Relaxed structures: Rb4RhO5

In Rb4RhO5, one O atom in 15 (site 1 of 2) was replaced by N, F or Cl. All runs used one cell of 30 atoms, in which the atoms and the lattice relaxed.

Rb4RhO5 (I4), spin-polarized, relaxed in r2SCAN:
{"group": "I4", "cell": {"a": 8.384, "c": 5.629}, "sites": [["O", "2a", 0, 0, 0.8719], ["O", "8c", 0.0711, 0.7858, 0.4949], ["Rb", "8c", 0.0997, 0.7017, 0.0002], ["Rh", "2a", 0, 0, 0.5463]]}

Rb4RhO5 (I4), spin-polarized, relaxed in PBEsol:
{"group": "I4", "cell": {"a": 8.366, "c": 5.575}, "sites": [["O", "2a", 0, 0, 0.8753], ["O", "8c", 0.0696, 0.7849, 0.4951], ["Rb", "8c", 0.1047, 0.7035, 0.999], ["Rh", "2a", 0, 0, 0.5469]]}

N substituting for O (site 1 of 2) in Rb4RhO5 (I4), 1 in 15, spin-polarized, relaxed in r2SCAN:
{"group": "I4", "cell": {"a": 8.421, "c": 16.815}, "sites": [["N", "2a", 0, 0, 0.0386], ["O", "2a", 0, 0, 0.3774], ["O", "2a", 0, 0, 0.7111], ["O", "8c", 0.0682, 0.2143, 0.837], ["O", "8c", 0.0694, 0.2088, 0.1691], ["O", "8c", 0.0732, 0.2125, 0.5028], ["Rb", "8c", 0.1013, 0.2981, 0.6683], ["Rb", "8c", 0.1031, 0.2936, 0.3308], ["Rb", "8c", 0.1034, 0.3075, 0.9997], ["Rh", "2a", 0, 0, 0.1375], ["Rh", "2a", 0, 0, 0.4859], ["Rh", "2a", 0, 0, 0.8201]]}

N substituting for O (site 1 of 2) in Rb4RhO5 (I4), 1 in 15, spin-polarized, relaxed in PBEsol:
{"group": "I4", "cell": {"a": 8.409, "c": 16.628}, "sites": [["N", "2a", 0, 0, 0.0369], ["O", "2a", 0, 0, 0.376], ["O", "2a", 0, 0, 0.7099], ["O", "8c", 0.0667, 0.2153, 0.8369], ["O", "8c", 0.068, 0.2091, 0.1689], ["O", "8c", 0.0711, 0.2134, 0.5027], ["Rb", "8c", 0.1057, 0.2961, 0.6687], ["Rb", "8c", 0.1083, 0.2919, 0.3314], ["Rb", "8c", 0.1085, 0.3048, 0.0002], ["Rh", "2a", 0, 0, 0.1376], ["Rh", "2a", 0, 0, 0.4857], ["Rh", "2a", 0, 0, 0.8201]]}

F substituting for O (site 1 of 2) in Rb4RhO5 (I4), 1 in 15, spin-polarized, relaxed in r2SCAN:
{"group": "I4", "cell": {"a": 8.291, "c": 17.057}, "sites": [["F", "2a", 0, 0, 0.9539], ["O", "2a", 0, 0, 0.3819], ["O", "2a", 0, 0, 0.7166], ["O", "8c", 0.0706, 0.2172, 0.5058], ["O", "8c", 0.0708, 0.2146, 0.1693], ["O", "8c", 0.0742, 0.2196, 0.8341], ["Rb", "8c", 0.0948, 0.2994, 0.3363], ["Rb", "8c", 0.096, 0.2932, 0.001], ["Rb", "8c", 0.096, 0.2962, 0.67], ["Rh", "2a", 0, 0, 0.1696], ["Rh", "2a", 0, 0, 0.489], ["Rh", "2a", 0, 0, 0.8247]]}

F substituting for O (site 1 of 2) in Rb4RhO5 (I4), 1 in 15, spin-polarized, relaxed in PBEsol (doubtful):
{"group": "I4", "cell": {"a": 8.262, "c": 16.91}, "sites": [["F", "2a", 0, 0, 0.9539], ["O", "2a", 0, 0, 0.3804], ["O", "2a", 0, 0, 0.7161], ["O", "8c", 0.0695, 0.216, 0.1694], ["O", "8c", 0.0696, 0.2178, 0.5052], ["O", "8c", 0.0723, 0.2205, 0.8341], ["Rb", "8c", 0.1002, 0.2922, 0.0016], ["Rb", "8c", 0.1009, 0.2946, 0.6705], ["Rb", "8c", 0.1016, 0.2977, 0.3362], ["Rh", "2a", 0, 0, 0.1697], ["Rh", "2a", 0, 0, 0.4882], ["Rh", "2a", 0, 0, 0.8254]]}

Cl substituting for O (site 1 of 2) in Rb4RhO5 (I4), 1 in 15, spin-polarized, relaxed in r2SCAN:
{"group": "I4", "cell": {"a": 8.498, "c": 17.274}, "sites": [["Cl", "2a", 0, 0, 0.964], ["O", "2a", 0, 0, 0.3831], ["O", "2a", 0, 0, 0.7071], ["O", "8c", 0.0651, 0.211, 0.1706], ["O", "8c", 0.0664, 0.2164, 0.8248], ["O", "8c", 0.0786, 0.2086, 0.5056], ["Rb", "8c", 0.1057, 0.3207, 0.0093], ["Rb", "8c", 0.1103, 0.292, 0.6706], ["Rb", "8c", 0.1133, 0.2932, 0.3374], ["Rh", "2a", 0, 0, 0.1712], ["Rh", "2a", 0, 0, 0.4887], ["Rh", "2a", 0, 0, 0.8146]]}

Cl substituting for O (site 1 of 2) in Rb4RhO5 (I4), 1 in 15, spin-polarized, relaxed in PBEsol:
{"group": "I4", "cell": {"a": 8.402, "c": 17.492}, "sites": [["Cl", "2a", 0, 0, 0.9547], ["O", "2a", 0, 0, 0.3849], ["O", "2a", 0, 0, 0.7043], ["O", "8c", 0.0655, 0.2183, 0.8199], ["O", "8c", 0.0667, 0.2132, 0.171], ["O", "8c", 0.0764, 0.212, 0.5059], ["Rb", "8c", 0.109, 0.3151, 0.0149], ["Rb", "8c", 0.1103, 0.2934, 0.6713], ["Rb", "8c", 0.1178, 0.2924, 0.3387], ["Rh", "2a", 0, 0, 0.1715], ["Rh", "2a", 0, 0, 0.489], ["Rh", "2a", 0, 0, 0.8103]]}
